Relaxed structures: MoSe2

In strained MoSe2, one Mo atom in 8 was replaced by Fe, W or Bi. All runs used one cell of 24 atoms, in which the atoms and the lattice normal to the strained plane relaxed.

Fe substituting for Mo in MoSe2 (P63/mmc), under -3% of biaxial strain in the (0001) plane, 1 in 8, spin-polarized, relaxed in PBE+D3(BJ) (GPAW):
{"group": "P-6m2", "cell": {"a": 6.359, "c": 12.838}, "sites": [["Fe", "1b", 0, 0, 0.5], ["Mo", "1c", "1/3", "2/3", 0], ["Mo", "3j", 0.3337, 0.1668, 0], ["Mo", "3k", 0.0033, 0.5017, 0.5], ["Se", "2g", 0, 0, 0.1328], ["Se", "2h", "1/3", "2/3", 0.3659], ["Se", "6n", 0.3246, 0.1623, 0.37], ["Se", "6n", 0.5001, 0.0003, 0.1334]]}

W substituting for Mo in MoSe2 (P63/mmc), under -3% of biaxial strain in the (0001) plane, 1 in 8, relaxed in PBE+D3(BJ) (GPAW):
{"group": "P-6m2", "cell": {"a": 6.359, "c": 12.884}, "sites": [["Mo", "1c", "1/3", "2/3", 0], ["Mo", "3j", 0.3333, 0.1667, 0], ["Mo", "3k", 0.0007, 0.5004, 0.5], ["Se", "2g", 0, 0, 0.1327], ["Se", "2h", "1/3", "2/3", 0.367], ["Se", "6n", 0, 0.5, 0.1327], ["Se", "6n", 0.334, 0.167, 0.367], ["W", "1b", 0, 0, 0.5]]}

Bi substituting for Mo in MoSe2 (P63/mmc), under -3% of biaxial strain in the (0001) plane, 1 in 8, spin-polarized, relaxed in PBE+D3(BJ) (GPAW):
{"group": "P-6m2", "cell": {"a": 6.359, "c": 13.181}, "sites": [["Bi", "1b", 0, 0, 0.5], ["Mo", "1c", "1/3", "2/3", 0], ["Mo", "3j", 0.3335, 0.1667, 0], ["Mo", "3k", 0.5019, 0.0038, 0.5], ["Se", "2g", 0, 0, 0.1298], ["Se", "2h", "1/3", "2/3", 0.3726], ["Se", "6n", 0.0009, 0.5004, 0.1297], ["Se", "6n", 0.3675, 0.1838, 0.3561]]}
